Crystal record: Ag2PbZrS4 (C2/m)

This crystal was derived from Ag2PbHfS4 (C2/m; itself made from AgBiSe2 by substitution) by replacing Hf by Zr.

PBEsol: plane-wave DFT (VASP), gave the structure
PET-OMat-S: machine-learned potential, relaxed for itself

Computing times, on virtual CPUs of a shared server
Method | k-points | One run
PBEsol (VASP) | 11×11×6 | 4.1 min on 8 CPUs
PET-OMat-S | n/a | under 1 s on 1 CPU
One run is the wall time to compute the 8-atom cell from scratch, at fixed geometry with those k-points, plus any analysis of its bands, orbitals and charges, which differs between methods.

A machine-learned potential finds that this structure, once disturbed, distorts and gains at least 33 meV per atom. Spin-orbit coupling is left out of the properties listed below, though the crystal holds Pb. The formation energy's elemental references include the S8 molecule.

Property | PBEsol | PET-OMat-S
Band gap (eV) | 0.18 | n/a
Formation energy (eV/atom) | −0.706 | −0.693
Volume per atom (Å³) | 22.07 | 23.42

The PBEsol gap is so narrow that the bands may be crossed or inverted.

At 0 K, PET-OMat-S finds it unstable against strain.

The crystal is monoclinic (C2/m). Its primitive cell in POSCAR format:
Ag2PbZrS4
1.0
6.6102 -1.8714 1.6103
6.6102 1.8714 1.6103
0.4209 0 7.2385
S Ag Zr Pb
4 2 1 1
Direct
0.3802 0.3802 0.7818
0.6198 0.6198 0.2182
0.8912 0.8912 0.2114
0.1088 0.1088 0.7886
0.7421 0.7421 0.843
0.2579 0.2579 0.157
0.5 0.5 0
0 0 0.5

Pb has 6 S at 2.90 Å.